Ba6Cu2AuBi3 (Immm)

Ba6Cu2AuBi3 was derived from Ca2AuBi (Fm-3m) by replacing 66.7% of the Au by Cu in an ordered pattern, then replacing Ca by Ba.

Method
The geometry is from r2SCAN (our DFT code, 500 eV cutoff) under symmetry constraints. Single-point runs followed with LDA (VASP). Values from PBEsol (our DFT code) and the machine-learned potential PET-MAD-S 1.6 follow a separate relaxation.

Computing times, on virtual CPUs of a shared AMD EPYC server
Method | k-points | One run
r2SCAN (our DFT code) | 5×5×5 | 87 s on 2 CPUs
PBEsol (our DFT code) | 5×5×5 | 92 s on 1 CPU
LDA (VASP) | 5×5×5 | not given
HSE06 (our DFT code) | 5×5×5 | 49 s on 12 CPUs
HISS (our DFT code) | 5×5×5 | 49 s on 12 CPUs
PET-MAD-S 1.6 | n/a | under 1 s on 1 CPU
One run is the wall time to compute the 12-atom cell from scratch, at fixed geometry with those k-points, plus any analysis of its bands, orbitals and charges, which differs between methods.

Spin-orbit coupling is left out of the properties listed below, though the crystal holds Bi.

Structure
The crystal is orthorhombic, Immm (No. 71), with a = 5.896 Å, b = 8.342 Å, c = 17.701 Å. Its sites are Ba 4h (1/2, 0.249, 0), 8l (0, 0.250, 0.1663); Au 2a (0, 0, 0); Cu 4i (0, 0, 0.3340); Bi 2d (0, 1/2, 0), 4j (1/2, 0, 0.1677).

Properties
Band gap (eV): r2SCAN gives 0.44, PBEsol gives 0.14, LDA gives 0.19
Formation energy (eV/atom): r2SCAN gives −0.743, PBEsol gives −0.606, PET-MAD-S 1.6 gives −0.764
Volume per atom (Å³): r2SCAN gives 36.27, PBEsol gives 34.24, PET-MAD-S 1.6 gives 36.58
Bulk modulus (GPa): PBEsol gives 32, PET-MAD-S 1.6 gives 28
Harmonic-mean hole mass (m_e): r2SCAN gives 0.34
Shear modulus (GPa): PBEsol gives 15, PET-MAD-S 1.6 gives 13
Debye temperature from elasticity (K): PBEsol gives 150, PET-MAD-S 1.6 gives 140
Highest TO phonon at Γ (cm⁻¹): r2SCAN gives 98, PBEsol gives 101, PET-MAD-S 1.6 gives 99

In r2SCAN the gap is indirect; the valence edge is mainly Bi p and Cu s. r2SCAN+SOC in our DFT code has no result, as its electronic state failed the program's own checks.

Stability
At 0 K, r2SCAN finds no imaginary vibration at the zone centre.